Relaxed structures: NaMg2AlSe4

Films of NaMg2AlSe4 with (100) faces were cut to different thicknesses. Each has the bulk's composition, and bare surfaces. Indices refer to the conventional cell of the ordered crystal (I-42m). The in-plane lattice was held at the bulk's, and all atoms relaxed.

NaMg2AlSe4 (I-42m), relaxed in HSE06 (VASP):
{"group": "I-42m", "cell": {"a": 6.242, "c": 10.828}, "sites": [["Al", "2b", 0, 0, 0.5], ["Mg", "4d", 0, 0.5, 0.25], ["Na", "2a", 0, 0, 0], ["Se", "8i", 0.2205, 0.2205, 0.6273]]}

The (100) surface of NaMg2AlSe4 (I-42m), 6.3 Å film, relaxed in HSE06 (VASP):
16
Lattice="10.8319 0 0 0 6.2419 0 0 0 18.9357" pbc="T T F"
Se 9.163 2.004 6.535
Se 1.669 4.238 6.535
Na 5.416 3.121 7.383
Al 0 3.121 7.711
Mg 8.731 0.525 8.429
Mg 2.101 5.717 8.429
Se 1.147 1.645 9.407
Se 9.685 4.597 9.407
Se 6.563 1.476 9.529
Se 4.269 4.766 9.529
Mg 3.315 2.596 10.506
Mg 7.517 3.646 10.506
Al 5.416 0 11.224
Na 0 0 11.553
Se 3.747 1.117 12.4
Se 7.085 5.124 12.4

The (100) surface of NaMg2AlSe4 (I-42m), 6.3 Å film, relaxed in PBEsol (VASP):
16
Lattice="10.5378 0 0 0 6.2967 0 0 0 18.9357" pbc="T T F"
Se 8.758 2.115 6.551
Se 1.78 4.182 6.551
Na 5.269 3.148 7.275
Al 0 3.148 7.664
Mg 8.587 0.637 8.518
Mg 1.95 5.66 8.518
Se 1.036 1.62 9.385
Se 9.502 4.677 9.385
Se 6.305 1.528 9.551
Se 4.233 4.768 9.551
Mg 3.319 2.511 10.418
Mg 7.219 3.785 10.418
Al 5.269 0 11.272
Na 0 0 11.661
Se 3.489 1.033 12.385
Se 7.049 5.263 12.385

The (100) surface of NaMg2AlSe4 (I-42m), 6.3 Å film, relaxed in r2SCAN (VASP):
16
Lattice="10.7779 0 0 0 6.2448 0 0 0 18.9357" pbc="T T F"
Se 9.107 2.005 6.521
Se 1.671 4.24 6.521
Na 5.389 3.122 7.367
Al 0 3.122 7.696
Mg 8.687 0.536 8.428
Mg 2.091 5.709 8.428
Se 1.14 1.64 9.393
Se 9.638 4.604 9.393
Se 6.529 1.482 9.542
Se 4.249 4.763 9.542
Mg 3.298 2.586 10.508
Mg 7.48 3.658 10.508
Al 5.389 0 11.24
Na 0 0 11.569
Se 3.718 1.118 12.415
Se 7.06 5.127 12.415

The (100) surface of NaMg2AlSe4 (I-42m), 9.4 Å film, relaxed in HSE06 (VASP):
24
Lattice="10.8319 0 0 0 6.2419 0 0 0 22.0838" pbc="T T F"
Se 9.316 1.848 6.437
Se 1.516 4.394 6.437
Al 0 3.121 7.668
Na 5.416 3.121 7.757
Mg 8.7 0.377 8.262
Mg 2.132 5.865 8.262
Se 1.333 1.775 9.298
Se 9.499 4.467 9.298
Se 6.747 1.406 9.631
Se 4.085 4.836 9.631
Na 0 0 11.042
Al 5.416 0 11.042
Mg 2.715 3.121 11.042
Mg 8.117 3.121 11.042
Se 4.085 1.406 12.453
Se 6.747 4.836 12.453
Se 9.499 1.775 12.786
Se 1.333 4.467 12.786
Mg 2.132 0.377 13.822
Mg 8.7 5.865 13.822
Na 5.416 3.121 14.327
Al 0 3.121 14.416
Se 1.516 1.848 15.647
Se 9.316 4.394 15.647

The (100) surface of NaMg2AlSe4 (I-42m), 9.4 Å film, relaxed in PBEsol (VASP):
24
Lattice="10.5378 0 0 0 6.2967 0 0 0 22.0838" pbc="T T F"
Se 8.962 1.916 6.355
Se 1.576 4.38 6.355
Al 0 3.148 7.564
Na 5.269 3.148 7.729
Mg 8.555 0.446 8.255
Mg 1.983 5.851 8.255
Se 1.226 1.767 9.244
Se 9.312 4.53 9.244
Se 6.597 1.435 9.64
Se 3.941 4.862 9.64
Na 0 0 11.042
Al 5.269 0 11.042
Mg 2.567 3.148 11.042
Mg 7.97 3.148 11.042
Se 3.941 1.435 12.444
Se 6.597 4.862 12.444
Se 9.312 1.767 12.84
Se 1.226 4.53 12.84
Mg 1.983 0.446 13.829
Mg 8.555 5.851 13.829
Na 5.269 3.148 14.355
Al 0 3.148 14.52
Se 1.576 1.916 15.729
Se 8.962 4.38 15.729

The (100) surface of NaMg2AlSe4 (I-42m), 9.4 Å film, relaxed in r2SCAN (VASP):
24
Lattice="10.7779 0 0 0 6.2448 0 0 0 22.0838" pbc="T T F"
Se 9.265 1.849 6.431
Se 1.513 4.396 6.431
Al 0 3.122 7.666
Na 5.389 3.122 7.73
Mg 8.649 0.38 8.261
Mg 2.128 5.865 8.261
Se 1.327 1.77 9.299
Se 9.451 4.475 9.299
Se 6.709 1.413 9.629
Se 4.069 4.832 9.629
Na 0 0 11.042
Al 5.389 0 11.042
Mg 2.701 3.122 11.042
Mg 8.077 3.122 11.042
Se 4.069 1.413 12.454
Se 6.709 4.832 12.454
Se 9.451 1.77 12.785
Se 1.327 4.475 12.785
Mg 2.128 0.38 13.823
Mg 8.649 5.865 13.823
Al 0 3.122 14.418
Na 5.389 3.122 14.354
Se 1.513 1.849 15.653
Se 9.265 4.396 15.653

The (100) surface of NaMg2AlSe4 (I-42m), 12.6 Å film, relaxed in HSE06 (VASP):
32
Lattice="10.8319 0 0 0 6.2419 0 0 0 25.2318" pbc="T T F"
Se 9.222 1.93 6.471
Se 1.61 4.312 6.471
Al 0 3.121 7.659
Na 5.416 3.121 7.665
Mg 8.762 0.458 8.353
Mg 2.07 5.784 8.353
Se 1.185 1.695 9.339
Se 9.647 4.546 9.339
Se 6.729 1.468 9.636
Se 4.103 4.774 9.636
Al 5.416 0 11.026
Mg 2.682 3.017 10.982
Mg 8.15 3.225 10.982
Na 0 0 11.332
Se 3.948 1.276 12.396
Se 6.884 4.966 12.396
Se 9.364 1.845 12.836
Se 1.468 4.397 12.836
Na 5.416 3.121 13.9
Mg 8.098 0.104 14.25
Al 0 3.121 14.206
Mg 2.734 6.138 14.25
Se 1.313 1.653 15.596
Se 9.519 4.589 15.596
Se 6.601 1.426 15.893
Se 4.231 4.816 15.893
Mg 3.346 2.663 16.879
Mg 7.486 3.579 16.879
Na 0 0 17.567
Al 5.416 0 17.573
Se 3.806 1.191 18.761
Se 7.026 5.051 18.761

The (100) surface of NaMg2AlSe4 (I-42m), 12.6 Å film, relaxed in PBEsol (VASP):
32
Lattice="10.5378 0 0 0 6.2967 0 0 0 25.2318" pbc="T T F"
Se 8.808 2.041 6.449
Se 1.729 4.256 6.449
Al 0 3.148 7.54
Na 5.269 3.148 7.563
Mg 8.743 0.623 8.461
Mg 1.794 5.673 8.461
Se 0.955 1.648 9.328
Se 9.583 4.649 9.328
Se 6.566 1.519 9.615
Se 3.971 4.777 9.615
Mg 2.539 3.014 10.928
Mg 7.999 3.283 10.928
Al 5.269 0 10.985
Na 0 0 11.522
Se 3.764 1.246 12.35
Se 6.774 5.051 12.35
Se 9.033 1.903 12.882
Se 1.505 4.394 12.882
Na 5.269 3.148 13.71
Al 0 3.148 14.247
Mg 7.808 0.134 14.304
Mg 2.73 6.162 14.304
Se 1.298 1.629 15.617
Se 9.24 4.668 15.617
Se 6.223 1.501 15.904
Se 4.314 4.796 15.904
Mg 3.474 2.525 16.771
Mg 7.063 3.772 16.771
Na 0 0 17.669
Al 5.269 0 17.691
Se 3.54 1.107 18.783
Se 6.998 5.189 18.783

The (100) surface of NaMg2AlSe4 (I-42m), 12.6 Å film, relaxed in r2SCAN (VASP):
32
Lattice="10.7779 0 0 0 6.2448 0 0 0 25.2318" pbc="T T F"
Se 9.171 1.929 6.465
Se 1.607 4.315 6.465
Na 5.389 3.122 7.646
Al 0 3.122 7.656
Mg 8.712 0.463 8.352
Mg 2.066 5.782 8.352
Se 1.184 1.692 9.337
Se 9.594 4.553 9.337
Se 6.689 1.473 9.639
Se 4.088 4.772 9.639
Al 5.389 0 11.033
Mg 2.672 3.018 10.984
Mg 8.106 3.227 10.984
Na 0 0 11.322
Se 3.93 1.283 12.406
Se 6.848 4.962 12.406
Se 9.319 1.84 12.825
Se 1.459 4.405 12.825
Na 5.389 3.122 13.91
Mg 8.061 0.105 14.248
Al 0 3.122 14.199
Mg 2.717 6.14 14.248
Se 1.3 1.65 15.592
Se 9.477 4.595 15.592
Se 6.573 1.43 15.895
Se 4.205 4.815 15.895
Mg 3.323 2.659 16.88
Mg 7.455 3.586 16.88
Na 0 0 17.586
Al 5.389 0 17.576
Se 3.782 1.193 18.767
Se 6.996 5.052 18.767

The (100) surface of NaMg2AlSe4 (I-42m), 15.7 Å film, relaxed in HSE06 (VASP):
40
Lattice="10.8319 0 0 0 6.2419 0 0 0 28.3799" pbc="T T F"
Se 9.261 1.899 6.471
Se 1.571 4.343 6.471
Al 0 3.121 7.68
Na 5.416 3.121 7.714
Mg 8.746 0.422 8.33
Mg 2.086 5.82 8.33
Se 1.235 1.726 9.347
Se 9.597 4.516 9.347
Se 6.744 1.439 9.639
Se 4.088 4.803 9.639
Al 5.416 0 11.033
Mg 2.701 3.056 11.018
Mg 8.131 3.186 11.018
Na 0 0 11.256
Se 4.04 1.357 12.422
Se 6.792 4.885 12.422
Se 9.395 1.782 12.829
Se 1.437 4.46 12.829
Mg 2.736 0 14.19
Mg 8.096 0 14.19
Al 0 3.121 14.19
Na 5.416 3.121 14.19
Se 1.437 1.782 15.55
Se 9.395 4.46 15.55
Se 6.792 1.357 15.958
Se 4.04 4.885 15.958
Na 0 0 17.124
Al 5.416 0 17.347
Mg 8.131 3.056 17.362
Mg 2.701 3.186 17.362
Se 4.088 1.439 18.741
Se 6.744 4.803 18.741
Se 9.597 1.726 19.033
Se 1.235 4.516 19.033
Mg 2.086 0.422 20.05
Mg 8.746 5.82 20.05
Al 0 3.121 20.7
Na 5.416 3.121 20.666
Se 1.571 1.899 21.909
Se 9.261 4.343 21.909

The (100) surface of NaMg2AlSe4 (I-42m), 15.7 Å film, relaxed in PBEsol (VASP):
40
Lattice="10.5378 0 0 0 6.2967 0 0 0 28.3799" pbc="T T F"
Se 8.861 2.001 6.4
Se 1.677 4.296 6.4
Al 0 3.148 7.537
Na 5.269 3.148 7.607
Mg 8.693 0.564 8.379
Mg 1.845 5.733 8.379
Se 1.043 1.685 9.293
Se 9.495 4.611 9.293
Se 6.582 1.474 9.605
Se 3.956 4.823 9.605
Al 5.269 0 10.999
Mg 2.575 3.056 10.951
Mg 7.962 3.24 10.951
Na 0 0 11.339
Se 3.906 1.376 12.392
Se 6.631 4.92 12.392
Se 9.104 1.815 12.823
Se 1.433 4.481 12.823
Mg 2.68 0 14.19
Mg 7.858 0 14.19
Al 0 3.148 14.19
Na 5.269 3.148 14.19
Se 1.433 1.815 15.556
Se 9.104 4.481 15.556
Se 6.631 1.376 15.988
Se 3.906 4.92 15.988
Na 0 0 17.041
Al 5.269 0 17.381
Mg 7.962 3.056 17.429
Mg 2.575 3.24 17.429
Se 3.956 1.474 18.775
Se 6.582 4.823 18.775
Se 9.495 1.685 19.087
Se 1.043 4.611 19.087
Mg 1.845 0.564 20.001
Mg 8.693 5.733 20.001
Al 0 3.148 20.843
Na 5.269 3.148 20.773
Se 1.677 2.001 21.98
Se 8.861 4.296 21.98

The (100) surface of NaMg2AlSe4 (I-42m), 15.7 Å film, relaxed in r2SCAN (VASP):
40
Lattice="10.7779 0 0 0 6.2448 0 0 0 28.3799" pbc="T T F"
Se 9.207 1.9 6.465
Se 1.571 4.345 6.465
Al 0 3.122 7.676
Na 5.389 3.122 7.661
Mg 8.699 0.432 8.334
Mg 2.078 5.813 8.334
Se 1.228 1.719 9.347
Se 9.55 4.526 9.347
Se 6.702 1.449 9.635
Se 4.076 4.796 9.635
Al 5.389 0 11.033
Mg 2.689 3.057 11.017
Mg 8.089 3.188 11.017
Na 0 0 11.257
Se 4.021 1.36 12.427
Se 6.757 4.884 12.427
Se 9.349 1.78 12.825
Se 1.429 4.465 12.825
Mg 2.722 0 14.19
Mg 8.056 0 14.19
Al 0 3.122 14.19
Na 5.389 3.122 14.19
Se 1.429 1.78 15.555
Se 9.349 4.465 15.555
Se 6.757 1.36 15.953
Se 4.021 4.884 15.953
Na 0 0 17.123
Al 5.389 0 17.347
Mg 8.089 3.057 17.363
Mg 2.689 3.188 17.363
Se 4.076 1.449 18.745
Se 6.702 4.796 18.745
Se 9.55 1.719 19.033
Se 1.228 4.526 19.033
Mg 2.078 0.432 20.046
Mg 8.699 5.813 20.046
Al 0 3.122 20.704
Na 5.389 3.122 20.719
Se 1.571 1.9 21.915
Se 9.207 4.345 21.915
